Relaxed structures: Sc4Au3In

In Sc4Au3In at 3 GPa, every In atom was replaced by Al, Cd or Tl. Each began in the structure of Sc4Au3In, and the atoms and the lattice relaxed at 3 GPa within its symmetry.

Sc4Au3In (R-3m), at 3 GPa, relaxed in LDA (VASP):
{"group": "R-3m", "cell": {"a": 4.709, "c": 23.127}, "sites": [["Au", "3a", 0, 0, 0], ["Au", "6c", 0, 0, 0.2412], ["In", "3b", 0, 0, 0.5], ["Sc", "6c", 0, 0, 0.1193], ["Sc", "6c", 0, 0, 0.3708]]}

Sc4Au3In (R-3m), at 3 GPa, relaxed in vdW-DF3-opt2 (Quantum ESPRESSO):
{"group": "R-3m", "cell": {"a": 4.777, "c": 23.43}, "sites": [["Au", "3a", 0, 0, 0], ["Au", "6c", 0, 0, 0.2418], ["In", "3b", 0, 0, 0.5], ["Sc", "6c", 0, 0, 0.1195], ["Sc", "6c", 0, 0, 0.3708]]}

Sc4Au3In (R-3m), at 3 GPa, relaxed in r2SCAN+D3(BJ)-ATM (our DFT code):
{"group": "R-3m", "cell": {"a": 4.781, "c": 23.442}, "sites": [["Au", "3a", 0, 0, 0], ["Au", "6c", 0, 0, 0.2412], ["In", "3b", 0, 0, 0.5], ["Sc", "6c", 0, 0, 0.1192], ["Sc", "6c", 0, 0, 0.3706]]}

Sc4Au3In (R-3m), at 3 GPa, relaxed in HISS (our DFT code):
{"group": "R-3m", "cell": {"a": 4.805, "c": 23.547}, "sites": [["Au", "3a", 0, 0, 0], ["Au", "6c", 0, 0, 0.2422], ["In", "3b", 0, 0, 0.5], ["Sc", "6c", 0, 0, 0.1197], ["Sc", "6c", 0, 0, 0.3709]]}

Sc4Au3Al (R-3m), at 3 GPa, relaxed in r2SCAN (our DFT code):
{"group": "R-3m", "cell": {"a": 4.73, "c": 23.454}, "sites": [["Al", "3b", 0, 0, 0.5], ["Au", "3a", 0, 0, 0], ["Au", "6c", 0, 0, 0.2385], ["Sc", "6c", 0, 0, 0.1207], ["Sc", "6c", 0, 0, 0.3732]]}

Sc4Au3Al (R-3m), at 3 GPa, relaxed in PBEsol (our DFT code):
{"group": "R-3m", "cell": {"a": 4.693, "c": 23.265}, "sites": [["Al", "3b", 0, 0, 0.5], ["Au", "3a", 0, 0, 0], ["Au", "6c", 0, 0, 0.2389], ["Sc", "6c", 0, 0, 0.1208], ["Sc", "6c", 0, 0, 0.3732]]}

Sc4Au3Al (R-3m), at 3 GPa, relaxed in vdW-DF3-opt2 (Quantum ESPRESSO):
{"group": "R-3m", "cell": {"a": 4.714, "c": 23.351}, "sites": [["Al", "3b", 0, 0, 0.5], ["Au", "3a", 0, 0, 0], ["Au", "6c", 0, 0, 0.2393], ["Sc", "6c", 0, 0, 0.121], ["Sc", "6c", 0, 0, 0.3733]]}

Sc4Au3Al (R-3m), at 3 GPa, relaxed in r2SCAN+D3(BJ)-ATM (our DFT code):
{"group": "R-3m", "cell": {"a": 4.714, "c": 23.365}, "sites": [["Al", "3b", 0, 0, 0.5], ["Au", "3a", 0, 0, 0], ["Au", "6c", 0, 0, 0.2388], ["Sc", "6c", 0, 0, 0.1207], ["Sc", "6c", 0, 0, 0.3732]]}

Sc4Au3Al (R-3m), at 3 GPa, relaxed in HSE06 (our DFT code):
{"group": "R-3m", "cell": {"a": 4.741, "c": 23.452}, "sites": [["Al", "3b", 0, 0, 0.5], ["Au", "3a", 0, 0, 0], ["Au", "6c", 0, 0, 0.2397], ["Sc", "6c", 0, 0, 0.1214], ["Sc", "6c", 0, 0, 0.3736]]}

Sc4Au3Cd (R-3m), at 3 GPa, relaxed in r2SCAN (our DFT code):
{"group": "R-3m", "cell": {"a": 4.78, "c": 23.506}, "sites": [["Au", "3a", 0, 0, 0], ["Au", "6c", 0, 0, 0.2413], ["Cd", "3b", 0, 0, 0.5], ["Sc", "6c", 0, 0, 0.1201], ["Sc", "6c", 0, 0, 0.3712]]}

Sc4Au3Cd (R-3m), at 3 GPa, relaxed in PBEsol (our DFT code):
{"group": "R-3m", "cell": {"a": 4.74, "c": 23.299}, "sites": [["Au", "3a", 0, 0, 0], ["Au", "6c", 0, 0, 0.242], ["Cd", "3b", 0, 0, 0.5], ["Sc", "6c", 0, 0, 0.1204], ["Sc", "6c", 0, 0, 0.3714]]}

Sc4Au3Cd (R-3m), at 3 GPa, relaxed in vdW-DF3-opt2 (Quantum ESPRESSO):
{"group": "R-3m", "cell": {"a": 4.76, "c": 23.389}, "sites": [["Au", "3a", 0, 0, 0], ["Au", "6c", 0, 0, 0.2422], ["Cd", "3b", 0, 0, 0.5], ["Sc", "6c", 0, 0, 0.1205], ["Sc", "6c", 0, 0, 0.3714]]}

Sc4Au3Cd (R-3m), at 3 GPa, relaxed in r2SCAN+D3(BJ)-ATM (our DFT code):
{"group": "R-3m", "cell": {"a": 4.763, "c": 23.419}, "sites": [["Au", "3a", 0, 0, 0], ["Au", "6c", 0, 0, 0.2415], ["Cd", "3b", 0, 0, 0.5], ["Sc", "6c", 0, 0, 0.1202], ["Sc", "6c", 0, 0, 0.3713]]}

Sc4Au3Cd (R-3m), at 3 GPa, relaxed in HSE06 (our DFT code):
{"group": "R-3m", "cell": {"a": 4.794, "c": 23.525}, "sites": [["Au", "3a", 0, 0, 0], ["Au", "6c", 0, 0, 0.2424], ["Cd", "3b", 0, 0, 0.5], ["Sc", "6c", 0, 0, 0.1206], ["Sc", "6c", 0, 0, 0.3715]]}

Sc4Au3Tl (R-3m), at 3 GPa, relaxed in r2SCAN (our DFT code):
{"group": "R-3m", "cell": {"a": 4.814, "c": 23.522}, "sites": [["Au", "3a", 0, 0, 0], ["Au", "6c", 0, 0, 0.2453], ["Sc", "6c", 0, 0, 0.12], ["Sc", "6c", 0, 0, 0.3706], ["Tl", "3b", 0, 0, 0.5]]}

Sc4Au3Tl (R-3m), at 3 GPa, relaxed in PBEsol (our DFT code):
{"group": "R-3m", "cell": {"a": 4.772, "c": 23.333}, "sites": [["Au", "3a", 0, 0, 0], ["Au", "6c", 0, 0, 0.2452], ["Sc", "6c", 0, 0, 0.12], ["Sc", "6c", 0, 0, 0.3707], ["Tl", "3b", 0, 0, 0.5]]}

Sc4Au3Tl (R-3m), at 3 GPa, relaxed in LDA (VASP):
{"group": "R-3m", "cell": {"a": 4.727, "c": 23.123}, "sites": [["Au", "3a", 0, 0, 0], ["Au", "6c", 0, 0, 0.245], ["Sc", "6c", 0, 0, 0.12], ["Sc", "6c", 0, 0, 0.3706], ["Tl", "3b", 0, 0, 0.5]]}

Sc4Au3Tl (R-3m), at 3 GPa, relaxed in vdW-DF3-opt2 (Quantum ESPRESSO):
{"group": "R-3m", "cell": {"a": 4.794, "c": 23.442}, "sites": [["Au", "3a", 0, 0, 0], ["Au", "6c", 0, 0, 0.2455], ["Sc", "6c", 0, 0, 0.12], ["Sc", "6c", 0, 0, 0.3707], ["Tl", "3b", 0, 0, 0.5]]}

Sc4Au3Tl (R-3m), at 3 GPa, relaxed in r2SCAN+D3(BJ)-ATM (our DFT code):
{"group": "R-3m", "cell": {"a": 4.797, "c": 23.444}, "sites": [["Au", "3a", 0, 0, 0], ["Au", "6c", 0, 0, 0.2455], ["Sc", "6c", 0, 0, 0.1201], ["Sc", "6c", 0, 0, 0.3707], ["Tl", "3b", 0, 0, 0.5]]}

Sc4Au3Tl (R-3m), at 3 GPa, relaxed in HISS (our DFT code):
{"group": "R-3m", "cell": {"a": 4.819, "c": 23.586}, "sites": [["Au", "3a", 0, 0, 0], ["Au", "6c", 0, 0, 0.2473], ["Sc", "6c", 0, 0, 0.1206], ["Sc", "6c", 0, 0, 0.3711], ["Tl", "3b", 0, 0, 0.5]]}

Sc4Au3Tl (R-3m), at 3 GPa, relaxed in HSE06 (our DFT code):
{"group": "R-3m", "cell": {"a": 4.822, "c": 23.593}, "sites": [["Au", "3a", 0, 0, 0], ["Au", "6c", 0, 0, 0.2468], ["Sc", "6c", 0, 0, 0.1204], ["Sc", "6c", 0, 0, 0.371], ["Tl", "3b", 0, 0, 0.5]]}
